Trigonal InGa3B2P6 from first principles

This crystal was built from InGa3B2N6 (P3m1; itself made from GaN by substitution) by replacing N by P.

How was it computed?
Structure relaxed by PBEsol in the program VASP. Also run on that structure: the hybrid HSE06@PBE (GPAW) and SCAN (GPAW). Relaxed separately: the machine-learned potential PET-OMAD-S.

Computing times, on virtual CPUs of a shared server
Method | k-points | One run
PBEsol (VASP) | 9×9×2 | not given
SCAN (GPAW) | 9×9×2 | 5.4 min on 6 CPUs
HSE06@PBE (GPAW) | 5×5×1 | 98 s on 4 CPUs
PET-OMAD-S | n/a | under 1 s on 1 CPU
One run is the wall time to compute the 12-atom cell from scratch, at fixed geometry with those k-points, plus any analysis of its bands, orbitals and charges, which differs between methods.

The formation energy's elemental references include orthorhombic P.

Where are the atoms?
The crystal is trigonal (P3m1). Its primitive cell in POSCAR format:
InGa3B2P6
1.0
3.654 0 0
-1.827 3.1644 0
0 0 18.5494
B P Ga In
2 6 3 1
Direct
0.6667 0.3333 0.3227
0.6667 0.3333 0.0083
0 0 0.2905
0.6667 0.3333 0.115
0 0 0.6273
0.6667 0.3333 0.4284
0 0 0.9757
0.6667 0.3333 0.8009
0 0 0.1641
0.6667 0.3333 0.6753
0 0 0.849
0 0 0.4929

In has 4 P at 2.43 to 2.49 Å; Ga has 4 P at 2.29 to 2.35 Å; B has 4 P at 1.96 to 2.19 Å.

What does the calculation predict?
Property | Method and value
Band gap (eV) | PBEsol gives 0.15, HSE06@PBE gives 0.88, SCAN gives 0.44
Formation energy (eV/atom) | PBEsol gives −0.091, PET-OMAD-S gives −0.103
Volume per atom (Å³) | PBEsol gives 17.87, PET-OMAD-S gives 17.80
Bulk modulus (GPa) | PET-OMAD-S gives 91

The PBEsol gap is so narrow that the bands may be crossed or inverted.

What is known of its stability?
At 0 K, PET-OMAD-S finds no imaginary vibration in a supercell of 48 atoms.